Relaxed structures: TaMoS3Te

One point defect at a time was put into TaMoS3Te: S vacancy (site 1 of 3); S vacancy (site 3 of 3); Mo vacancy. The perfect cell has 24 atoms. Its lattice was held, and the atoms relaxed.

A neutral S vacancy (site 1 of 3) in TaMoS3Te (P3m1), 24-atom cell, relaxed in PBE+D3(BJ) (VASP):
{"group": "P3m1", "cell": {"a": 6.45, "c": 12.697}, "sites": [["Mo", "1c", "2/3", "1/3", 0.7427], ["Mo", "3d", 0.1673, 0.3347, 0.7416], ["S", "1b", "1/3", "2/3", 0.8589], ["S", "1c", "2/3", "1/3", 0.3985], ["S", "3d", 0.1664, 0.3328, 0.3986], ["S", "3d", 0.3273, 0.1637, 0.8629], ["S", "3d", 0.3363, 0.1682, 0.6214], ["Ta", "1b", "1/3", "2/3", 0.2758], ["Ta", "3d", 0.3332, 0.1666, 0.2752], ["Te", "1c", "2/3", "1/3", 0.1011], ["Te", "3d", 0.1669, 0.3337, 0.1011]]}

A neutral S vacancy (site 3 of 3) in TaMoS3Te (P3m1), 24-atom cell, relaxed in PBE+D3(BJ) (VASP):
{"group": "P3m1", "cell": {"a": 6.45, "c": 12.697}, "sites": [["Mo", "1b", "1/3", "2/3", 0.7424], ["Mo", "3d", 0.3309, 0.1655, 0.7428], ["S", "1a", 0, 0, 0.6249], ["S", "1b", "1/3", "2/3", 0.3969], ["S", "3d", 0.0022, 0.5011, 0.8634], ["S", "3d", 0.3337, 0.1668, 0.3973], ["S", "3d", 0.503, 0.0061, 0.622], ["Ta", "1a", 0, 0, 0.275], ["Ta", "3d", 0, 0.5, 0.2739], ["Te", "1b", "1/3", "2/3", 0.1009], ["Te", "3d", 0.3321, 0.1661, 0.0995]]}

A neutral Mo vacancy in TaMoS3Te (P3m1), 24-atom cell, relaxed in PBE+D3(BJ) (VASP):
{"group": "P3m1", "cell": {"a": 6.45, "c": 12.697}, "sites": [["Mo", "3d", 0.0094, 0.5047, 0.7446], ["S", "1a", 0, 0, 0.3942], ["S", "1c", "2/3", "1/3", 0.6253], ["S", "1c", "2/3", "1/3", 0.8631], ["S", "3d", 0.169, 0.338, 0.6266], ["S", "3d", 0.1704, 0.3409, 0.8674], ["S", "3d", 0.5004, 0.0008, 0.3955], ["Ta", "1c", "2/3", "1/3", 0.2727], ["Ta", "3d", 0.1673, 0.3346, 0.272], ["Te", "1a", 0, 0, 0.1014], ["Te", "3d", 0.5003, 0.0006, 0.0944]]}
